Relaxed structures: BaMo6Te6

In BaMo6Te6, one Mo atom in 12 (site 1 of 2) was replaced by In, Sn or Sb. All runs used one cell of 26 atoms, in which the atoms and the lattice relaxed.

BaMo6Te6 (P-6), relaxed in PBE0:
{"group": "P-6", "cell": {"a": 9.548, "c": 4.583}, "sites": [["Ba", "1a", 0, 0, 0], ["Mo", "3j", 0.1941, 0.6986, 0], ["Mo", "3k", 0.1617, 0.5254, 0.5], ["Te", "3j", 0.4024, 0.0346, 0], ["Te", "3k", 0.0296, 0.7297, 0.5]]}

BaMo6Te6 (P-6), relaxed in HSE06:
{"group": "P-6", "cell": {"a": 9.553, "c": 4.582}, "sites": [["Ba", "1a", 0, 0, 0], ["Mo", "3j", 0.1941, 0.6983, 0], ["Mo", "3k", 0.162, 0.5254, 0.5], ["Te", "3j", 0.4019, 0.0342, 0], ["Te", "3k", 0.0295, 0.7294, 0.5]]}

In substituting for Mo (site 1 of 2) in BaMo6Te6 (P-6), 1 in 12, relaxed in r2SCAN:
26
Lattice="0 0 9.2997 9.5844 -0.019 0 -4.8082 8.3766 0" pbc="T T T"
Ba 0.047 0.004 0
Te 5.907 0.327 0
Te 2.199 3.163 0
In -0.614 3.904 0
Te 6.32 5.118 0
Mo 1.445 5.927 0
Mo -0.905 6.768 0
Te 3.209 6.14 2.33
Mo 0.524 7.023 2.332
Te -2.063 8.131 2.339
Mo 0.952 4.428 2.403
Mo -1.501 5.336 2.399
Te -1.216 2.437 2.463
Te 5.888 0.259 4.65
Te 2.083 3.079 4.65
Mo -0.545 4.093 4.65
Te 6.364 4.954 4.65
Mo 1.489 5.838 4.65
Mo -1.001 6.73 4.65
Ba -4.767 8.305 4.65
Te -1.216 2.437 6.837
Mo 0.952 4.428 6.897
Mo -1.501 5.336 6.901
Te 3.209 6.14 6.969
Mo 0.524 7.023 6.968
Te -2.063 8.131 6.96

In substituting for Mo (site 1 of 2) in BaMo6Te6 (P-6), 1 in 12, relaxed in PBEsol:
26
Lattice="0 0 9.1855 9.3243 -0.0408 0 -4.6971 8.1796 0" pbc="T T T"
Ba 0.014 0.049 0
Te 5.754 0.349 0
Te 2.238 3.046 0
In -0.593 3.842 0
Te 6.028 4.989 0
Mo 1.468 5.766 0
Mo -0.955 6.628 0
Mo 0.942 4.26 2.345
Mo -1.533 5.177 2.34
Te 3.16 5.972 2.3
Mo 0.514 6.871 2.307
Te -2.025 7.971 2.302
Te -1.237 2.338 2.445
Te 5.746 0.29 4.593
Te 2.07 2.976 4.593
Mo -0.556 3.953 4.593
Te 6.119 4.807 4.593
Mo 1.471 5.703 4.593
Mo -1.006 6.588 4.593
Ba -4.653 8.124 4.593
Te -1.237 2.338 6.74
Mo 0.942 4.26 6.841
Mo -1.533 5.177 6.845
Te 3.16 5.972 6.885
Mo 0.514 6.871 6.878
Te -2.025 7.971 6.884

In substituting for Mo (site 1 of 2) in BaMo6Te6 (P-6), 1 in 12, relaxed in r2SCAN+D3(BJ):
26
Lattice="0 0 9.2536 9.4029 -0.0149 0 -4.7138 8.221 0" pbc="T T T"
Ba 0.031 0.016 0
Te 5.777 0.384 0
Te 2.235 3.073 0
In -0.586 3.822 0
Te 6.14 4.984 0
Mo 1.458 5.823 0
Mo -0.921 6.655 0
Te 3.197 6.029 2.318
Mo 0.522 6.919 2.323
Te -2.042 8.021 2.323
Te -1.215 2.353 2.447
Mo 0.96 4.321 2.38
Mo -1.503 5.221 2.377
Te 5.762 0.322 4.627
Te 2.114 3.006 4.627
Mo -0.532 3.991 4.627
Te 6.194 4.831 4.627
Mo 1.486 5.748 4.627
Mo -1.002 6.622 4.627
Ba -4.673 8.16 4.627
Te -1.215 2.353 6.806
Mo 0.96 4.321 6.874
Mo -1.503 5.221 6.877
Te 3.197 6.029 6.936
Mo 0.522 6.919 6.93
Te -2.042 8.021 6.931

In substituting for Mo (site 1 of 2) in BaMo6Te6 (P-6), 1 in 12, relaxed in HSE06:
26
Lattice="0 0 9.2594 9.5407 -0.0244 0 -4.791 8.3607 0" pbc="T T T"
Ba 0.055 0 0
Te 5.89 0.317 0
Te 2.162 3.171 0
In -0.628 3.884 0
Te 6.306 5.127 0
Mo 1.424 5.927 0
Mo -0.885 6.764 0
Te 3.182 6.112 2.321
Mo 0.523 7.006 2.316
Te -2.043 8.103 2.335
Mo 0.934 4.421 2.404
Mo -1.488 5.325 2.397
Te -1.222 2.447 2.461
Te 5.869 0.233 4.63
Te 2.053 3.075 4.63
Mo -0.55 4.084 4.63
Te 6.342 4.948 4.63
Mo 1.476 5.818 4.63
Mo -0.993 6.709 4.63
Ba 4.791 8.257 4.63
Te -1.222 2.447 6.799
Mo 0.934 4.421 6.855
Mo -1.488 5.325 6.862
Te 3.182 6.112 6.938
Mo 0.523 7.006 6.943
Te -2.043 8.103 6.925

Sn substituting for Mo (site 1 of 2) in BaMo6Te6 (P-6), 1 in 12, relaxed in r2SCAN:
26
Lattice="0 0 9.1927 9.6879 -0.0708 0 -4.9054 8.3604 0" pbc="T T T"
Ba 0.05 0.127 0
Te 5.967 0.275 0
Te 2.386 3.099 0
Sn -0.53 4.186 0
Te 6.222 5.192 0
Mo 1.544 5.868 0
Mo -1.05 6.807 0
Mo 0.951 4.323 2.31
Mo -1.599 5.277 2.303
Te 3.171 6.101 2.317
Mo 0.485 6.958 2.289
Te -2.089 8.09 2.331
Te -1.257 2.404 2.43
Te 5.949 0.204 4.596
Te 2.06 3.028 4.596
Mo -0.589 4.03 4.596
Te 6.416 4.863 4.596
Mo 1.426 5.771 4.596
Mo -1.025 6.649 4.596
Ba -4.854 8.29 4.596
Te -1.257 2.404 6.763
Mo 0.951 4.323 6.883
Mo -1.599 5.277 6.89
Te 3.171 6.101 6.875
Mo 0.485 6.958 6.904
Te -2.089 8.09 6.862

Sn substituting for Mo (site 1 of 2) in BaMo6Te6 (P-6), 1 in 12, relaxed in PBEsol:
26
Lattice="0 0 9.1314 9.4197 -0.0892 0 -4.787 8.1525 0" pbc="T T T"
Ba 0.048 0.166 0
Te 5.812 0.31 0
Te 2.401 3.012 0
Sn -0.54 4.045 0
Te 5.972 5.035 0
Mo 1.536 5.726 0
Mo -1.068 6.662 0
Mo 0.942 4.169 2.29
Mo -1.614 5.129 2.285
Te 3.125 5.927 2.301
Mo 0.474 6.808 2.274
Te -2.061 7.924 2.314
Te -1.276 2.301 2.432
Te 5.801 0.236 4.566
Te 2.037 2.907 4.566
Mo -0.596 3.887 4.566
Te 6.168 4.687 4.566
Mo 1.415 5.623 4.566
Mo -1.042 6.497 4.566
Ba -4.734 8.084 4.566
Te -1.276 2.301 6.699
Mo 0.942 4.169 6.841
Mo -1.614 5.129 6.846
Te 3.125 5.927 6.831
Te -2.061 7.924 6.817
Mo 0.474 6.808 6.857

Sn substituting for Mo (site 1 of 2) in BaMo6Te6 (P-6), 1 in 12, relaxed in r2SCAN+D3(BJ):
26
Lattice="0 0 9.1653 9.5031 -0.0738 0 -4.8155 8.2073 0" pbc="T T T"
Ba 0.046 0.121 0
Te 5.839 0.334 0
Te 2.407 3.025 0
Sn -0.522 4.08 0
Te 6.054 5.026 0
Mo 1.538 5.777 0
Mo -1.061 6.694 0
Mo 0.956 4.224 2.302
Mo -1.598 5.166 2.295
Te 3.155 5.994 2.311
Mo 0.476 6.859 2.282
Te -2.081 7.979 2.32
Te -1.256 2.319 2.422
Te 5.819 0.264 4.583
Te 2.088 2.955 4.583
Mo -0.579 3.928 4.583
Te 6.238 4.724 4.583
Mo 1.421 5.681 4.583
Mo -1.037 6.538 4.583
Ba -4.758 8.143 4.583
Te -1.256 2.319 6.743
Te -2.081 7.979 6.845
Mo 0.956 4.224 6.864
Mo -1.598 5.166 6.87
Te 3.155 5.994 6.854
Mo 0.476 6.859 6.883

Sn substituting for Mo (site 1 of 2) in BaMo6Te6 (P-6), 1 in 12, relaxed in PBE0:
26
Lattice="0 0 9.1452 9.6524 -0.0805 0 -4.896 8.3396 0" pbc="T T T"
Ba 0.056 0.128 0
Te 5.96 0.247 0
Te 2.362 3.094 0
Sn -0.541 4.179 0
Te 6.198 5.199 0
Mo 1.527 5.836 0
Mo -1.044 6.782 0
Mo 0.93 4.312 2.299
Mo -1.591 5.268 2.293
Te 3.144 6.069 2.306
Mo 0.481 6.928 2.279
Te -2.067 8.064 2.32
Te -1.268 2.415 2.411
Te 5.938 0.178 4.573
Te 2.027 3.02 4.573
Mo -0.599 4.017 4.573
Te 6.399 4.854 4.573
Mo 1.411 5.744 4.573
Mo -1.02 6.627 4.573
Ba -4.845 8.271 4.573
Te -1.268 2.415 6.734
Mo 0.93 4.312 6.847
Te 3.144 6.069 6.839
Te -2.067 8.064 6.826
Mo -1.591 5.268 6.852
Mo 0.481 6.928 6.866

Sn substituting for Mo (site 1 of 2) in BaMo6Te6 (P-6), 1 in 12, relaxed in HSE06:
26
Lattice="0 0 9.1426 9.6511 -0.0817 0 -4.8963 8.3424 0" pbc="T T T"
Ba 0.055 0.13 0
Te 5.96 0.245 0
Te 2.359 3.094 0
Sn -0.543 4.177 0
Te 6.196 5.2 0
Mo 1.527 5.838 0
Mo -1.045 6.784 0
Mo 0.928 4.314 2.298
Mo -1.592 5.271 2.292
Te 3.144 6.068 2.305
Mo 0.481 6.929 2.277
Te -2.066 8.066 2.319
Te -1.271 2.416 2.413
Te 5.941 0.176 4.571
Te 2.025 3.02 4.571
Mo -0.6 4.021 4.571
Te 6.397 4.857 4.571
Mo 1.411 5.746 4.571
Mo -1.019 6.629 4.571
Ba -4.846 8.274 4.571
Te -1.271 2.416 6.729
Mo 0.928 4.314 6.845
Te 3.144 6.068 6.838
Te -2.066 8.066 6.824
Mo -1.592 5.271 6.85
Mo 0.481 6.929 6.865

Sb substituting for Mo (site 1 of 2) in BaMo6Te6 (P-6), 1 in 12, spin-polarized, relaxed in r2SCAN:
26
Lattice="0 0 9.1966 9.751 -0.0812 0 -4.9457 8.3324 0" pbc="T T T"
Ba 0.092 0.247 0
Te 5.992 0.268 0
Te 2.479 3.111 0
Sb -0.49 4.315 0
Te 6.228 5.261 0
Mo 1.612 5.86 0
Mo -1.117 6.854 0
Mo 0.964 4.274 2.305
Mo -1.637 5.242 2.292
Te 3.159 6.065 2.332
Mo 0.473 6.923 2.259
Te -2.108 8.042 2.358
Te -1.26 2.368 2.473
Te 5.974 0.166 4.598
Te 2.053 2.965 4.598
Mo -0.594 3.994 4.598
Te 6.454 4.785 4.598
Mo 1.407 5.703 4.598
Mo -1.043 6.576 4.598
Ba 4.845 8.16 4.598
Te -1.26 2.368 6.724
Te -2.108 8.042 6.838
Mo 0.964 4.274 6.892
Mo -1.637 5.242 6.905
Te 3.159 6.065 6.865
Mo 0.473 6.923 6.937

Sb substituting for Mo (site 1 of 2) in BaMo6Te6 (P-6), 1 in 12, spin-polarized, relaxed in PBEsol:
26
Lattice="0 0 9.1378 9.4712 -0.1038 0 -4.8248 8.1261 0" pbc="T T T"
Ba 0.083 0.265 0
Te 5.836 0.298 0
Te 2.479 3.02 0
Sb -0.507 4.14 0
Te 5.971 5.078 0
Mo 1.588 5.711 0
Mo -1.128 6.69 0
Mo 0.952 4.127 2.286
Mo -1.648 5.096 2.277
Te 3.11 5.896 2.314
Mo 0.457 6.774 2.253
Te -2.086 7.878 2.337
Te -1.279 2.27 2.469
Te 5.819 0.206 4.569
Te 2.033 2.854 4.569
Mo -0.599 3.862 4.569
Te 6.193 4.609 4.569
Mo 1.398 5.567 4.569
Mo -1.066 6.436 4.569
Ba 4.698 7.932 4.569
Te -1.279 2.27 6.669
Te 3.11 5.896 6.824
Te -2.086 7.878 6.801
Mo 0.952 4.127 6.852
Mo -1.648 5.096 6.861
Mo 0.457 6.774 6.885

Sb substituting for Mo (site 1 of 2) in BaMo6Te6 (P-6), 1 in 12, spin-polarized, relaxed in r2SCAN+D3(BJ):
26
Lattice="0 0 9.1701 9.5635 -0.0926 0 -4.8616 8.1832 0" pbc="T T T"
Ba 0.075 0.225 0
Te 5.869 0.322 0
Te 2.494 3.035 0
Sb -0.483 4.201 0
Te 6.054 5.08 0
Mo 1.601 5.769 0
Mo -1.127 6.733 0
Mo 0.965 4.177 2.295
Mo -1.639 5.13 2.285
Te 3.138 5.961 2.325
Mo 0.457 6.823 2.255
Te -2.107 7.931 2.344
Te -1.264 2.285 2.465
Te 5.843 0.224 4.585
Te 2.078 2.897 4.585
Mo -0.589 3.896 4.585
Te 6.266 4.642 4.585
Mo 1.396 5.618 4.585
Mo -1.063 6.47 4.585
Ba -4.805 8.096 4.585
Te -1.264 2.285 6.705
Te 3.138 5.961 6.845
Te -2.107 7.931 6.826
Mo 0.965 4.177 6.875
Mo -1.639 5.13 6.885
Mo 0.457 6.823 6.915
